Computed properties of K2AuTlI6 (P4/mmm)

This crystal was modelled from Cs2AuInI6 (P4/mmm; itself made from CsPbI3 by substitution) by replacing Cs by K, then replacing In by Tl.

How was it computed?
PBE: plane-wave DFT (Quantum ESPRESSO), gave the structure
SevenNet-0: machine-learned potential, relaxed for itself

Computing times, on virtual CPUs of a shared server
Method | k-points | One run
PBE (Quantum ESPRESSO) | 5×5×3 | 1.8 min on 8 CPUs
r2SCAN (VASP) | 5×5×3 | not given
SevenNet-0 | n/a | under 1 s on 1 CPU
One run is the wall time to compute the 10-atom cell from scratch, at fixed geometry with those k-points, plus any analysis of its bands, orbitals and charges, which differs between methods.

A machine-learned potential finds that this structure, once disturbed, distorts and gains at least 72 meV per atom. The density of states is a broadened average over interpolated bands, and can be 20% or more from the value at the Fermi level itself. The formation energy's elemental references include the I2 molecule.

Where are the atoms?
The crystal is tetragonal, P4/mmm (No. 123), with a = 6.073 Å, c = 11.989 Å. Its sites are Tl 1a (0, 0, 0); I 2f (0, 1/2, 0), 2g (0, 0, 0.2701), 2e (0, 1/2, 1/2); K 2h (1/2, 1/2, 0.2895); Au 1b (0, 0, 1/2).

What does the calculation predict?
Property | Method and value
Formation energy (eV/atom) | PBE gives −0.789, SevenNet-0 gives −0.822
Volume per atom (Å³) | PBE gives 44.21, SevenNet-0 gives 44.62
Density of states at E_F (states/eV per atom) | PBE gives 0.33

It has no band gap in PBE.

What is known of its stability?
At 0 K, SevenNet-0 finds it unstable, with imaginary vibration at the zone centre (down to 40i cm⁻¹).